Relaxed structures: Ag3GaBi3S8

One point defect at a time was put into Ag3GaBi3S8: Ag-on-S antisite (6-fold site); Ga-on-S antisite (5-fold site); Ga interstitial. The perfect cell has 30 atoms. Its lattice was held, and the atoms relaxed.

Ag3GaBi3S8 (R-3m), relaxed in r2SCAN:
{"group": "R-3m", "cell": {"a": 7.835, "c": 18.895}, "sites": [["Ag", "9d", 0, 0.5, 0.5], ["Bi", "9e", 0, 0.5, 0], ["Ga", "3a", 0, 0, 0], ["S", "6c", 0, 0, 0.2468], ["S", "18h", 0.0345, 0.5172, 0.7458]]}

Ag3GaBi3S8 (R-3m), relaxed in PBEsol:
{"group": "R-3m", "cell": {"a": 7.768, "c": 18.492}, "sites": [["Ag", "9d", 0, 0.5, 0.5], ["Bi", "9e", 0, 0.5, 0], ["Ga", "3a", 0, 0, 0], ["S", "6c", 0, 0, 0.2443], ["S", "18h", 0.0356, 0.5178, 0.7478]]}

A neutral Ag-on-S antisite (6-fold site) in Ag3GaBi3S8 (R-3m), 30-atom cell, relaxed in r2SCAN:
{"group": "R3m", "cell": {"a": 7.835, "c": 37.79}, "sites": [["Ag", "3a", 0, 0, 0.8857], ["Ag", "9b", 0.0065, 0.5032, 0.7502], ["Ag", "9b", 0.0263, 0.5132, 0.2511], ["Bi", "9b", 0.0042, 0.5021, 0.0005], ["Bi", "9b", 0.0089, 0.5044, 0.5005], ["Ga", "3a", 0, 0, 0.4992], ["Ga", "3a", 0, 0, 0.9964], ["S", "3a", 0, 0, 0.1249], ["S", "3a", 0, 0, 0.3782], ["S", "3a", 0, 0, 0.6266], ["S", "9b", 0.0326, 0.5163, 0.1267], ["S", "9b", 0.038, 0.519, 0.6242], ["S", "9b", 0.1847, 0.3693, 0.7043], ["S", "9b", 0.1848, 0.3695, 0.2055]]}

A neutral Ag-on-S antisite (6-fold site) in Ag3GaBi3S8 (R-3m), 30-atom cell, relaxed in PBEsol:
{"group": "R3m", "cell": {"a": 7.768, "c": 36.983}, "sites": [["Ag", "3a", 0, 0, 0.8853], ["Ag", "9b", 0.0066, 0.5033, 0.7504], ["Ag", "9b", 0.0251, 0.5126, 0.2512], ["Bi", "9b", 0.0054, 0.5027, 0.0006], ["Bi", "9b", 0.0092, 0.5046, 0.5005], ["Ga", "3a", 0, 0, 0.499], ["Ga", "3a", 0, 0, 0.9969], ["S", "3a", 0, 0, 0.1232], ["S", "3a", 0, 0, 0.3799], ["S", "3a", 0, 0, 0.626], ["S", "9b", 0.0336, 0.5168, 0.1256], ["S", "9b", 0.0392, 0.5196, 0.6233], ["S", "9b", 0.1853, 0.3706, 0.7054], ["S", "9b", 0.1855, 0.3709, 0.2064]]}

A neutral Ga-on-S antisite (5-fold site) in Ag3GaBi3S8 (R-3m), 30-atom cell, relaxed in r2SCAN:
30
Lattice="-3.9177 6.7856 0 7.8353 0 0 0 -4.5237 -12.5966" pbc="T T T"
Ga 7.434 -4.292 -12.092
S -2.397 1.384 -11.426
S -0.086 -2.275 -11.01
S 3.846 -2.22 -10.973
S 1.927 1.212 -11.01
Ag 1.965 -3.371 -9.449
Ag 5.828 -3.365 -9.388
Ag 3.902 -0.017 -9.449
S 3.994 2.218 -8.016
S 1.97 -1.137 -7.8
S 5.671 -1.342 -7.727
S 0.08 2.546 -7.727
Ga 3.672 -2.12 -6.54
Bi -1.912 1.104 -6.373
Bi 2.033 1.211 -6.187
Bi 3.885 4.42 -6.187
S 4.005 -0.359 -4.885
S -1.604 3.497 -4.885
S 0.044 -0.025 -4.695
Ga 2.648 2.995 -3.578
Ag 1.954 -1.128 -3.216
Ag 5.829 -1.088 -3.226
Ag -0.061 2.281 -3.226
S 2.104 1.304 -1.965
S 3.84 4.312 -1.965
S -0.063 4.56 -1.68
S 6.271 0.903 -1.384
Bi 3.848 0.059 -0.116
Bi 1.938 3.405 -0.058
Bi 5.79 3.423 -0.116

A neutral Ga-on-S antisite (5-fold site) in Ag3GaBi3S8 (R-3m), 30-atom cell, relaxed in PBEsol:
30
Lattice="-3.8839 6.7271 0 7.7677 0 0 0 -4.4847 -12.3277" pbc="T T T"
Ga 7.411 -4.279 -11.874
S -2.341 1.351 -11.128
S -0.063 -2.279 -10.735
S 3.844 -2.219 -10.686
S 1.942 1.194 -10.735
Ag 1.932 -3.342 -9.25
Ag 5.776 -3.335 -9.179
Ag 3.861 -0.002 -9.25
S 3.911 2.227 -7.879
S 5.557 -1.285 -7.615
S 1.888 -1.09 -7.642
S 0.008 2.557 -7.615
Ga 3.597 -2.077 -6.389
Bi -1.954 1.128 -6.208
Bi 1.945 1.239 -6.057
Bi 3.783 4.423 -6.057
S 3.937 -0.34 -4.723
S -1.621 3.487 -4.723
S -0.009 0.005 -4.54
Ga 2.878 2.823 -3.534
Ag 0.039 2.309 -3.209
Ag 1.904 5.539 -3.209
Ag 1.924 -1.111 -3.145
S 2.062 1.262 -1.917
S 3.822 4.311 -1.917
S -0.027 4.5 -1.7
S 6.236 0.884 -1.417
Bi 3.853 0.047 -0.109
Bi 5.77 3.366 -0.109
Bi 1.929 3.371 -0.036

A neutral Ga interstitial in Ag3GaBi3S8 (R-3m), 30-atom cell, relaxed in r2SCAN:
31
Lattice="-3.9177 6.7856 0 7.8353 0 0 0 -4.5237 -12.5966" pbc="T T T"
Bi 0.063 2.131 -12.57
Ga 0.06 -4.398 -12.385
S 2.299 1.111 -11.173
S -2.152 1.082 -11.148
S 0.014 -2.492 -11.004
S 4.026 -2.365 -11.001
Ag 3.981 -0.109 -9.447
Ag -1.896 3.283 -9.447
Ag 2.022 3.283 -9.447
S 3.935 2.146 -7.894
S 0.112 2.273 -7.89
S 2.279 -1.301 -7.747
S 5.662 -1.33 -7.722
Ga 0.066 4.179 -6.509
Bi 5.919 1.014 -6.269
Bi -3.854 4.436 -6.325
Bi 2.048 0.999 -6.248
S -1.599 3.505 -4.876
S 1.779 3.53 -4.815
S -0.029 -0.151 -4.571
S 4.086 0.084 -4.447
Ag 0.063 2.152 -3.149
Ag 3.981 2.152 -3.149
Ag -1.896 5.545 -3.149
Ga 2.022 5.545 -3.149
S 3.876 4.221 -1.851
S 0.155 4.456 -1.728
S 6.183 0.774 -1.483
S 1.725 0.8 -1.422
Bi 2.043 3.291 -0.03
Bi 5.914 3.306 -0.05

A neutral Ga interstitial in Ag3GaBi3S8 (R-3m), 30-atom cell, relaxed in PBEsol:
31
Lattice="-3.8839 6.7271 0 7.7677 0 0 0 -4.4847 -12.3277" pbc="T T T"
Bi 0.057 2.114 -12.298
Ga 0.061 -4.38 -12.139
S -2.138 1.082 -10.869
S 2.275 1.101 -10.894
S 0.024 -2.482 -10.735
S 3.981 -2.355 -10.698
Ag 3.947 -0.109 -9.246
Ag -1.879 3.255 -9.246
Ag 2.005 3.255 -9.246
S 3.912 2.138 -7.793
S 0.101 2.265 -7.757
S 2.263 -1.299 -7.622
S 5.618 -1.318 -7.598
Ga 0.064 4.163 -6.353
Bi -3.816 4.396 -6.194
Bi 2.025 0.996 -6.132
Bi 5.87 1.015 -6.147
S -1.59 3.471 -4.716
S 1.764 3.485 -4.682
S -0.007 -0.133 -4.46
S 4.031 0.065 -4.333
Ag 0.063 2.134 -3.082
Ag 3.947 2.134 -3.082
Ag -1.879 5.497 -3.082
Ga 2.005 5.497 -3.082
S 3.862 4.202 -1.83
S 0.132 4.401 -1.704
S 6.129 0.783 -1.482
S 1.715 0.797 -1.447
Bi 2.023 3.252 -0.017
Bi 5.868 3.271 -0.032
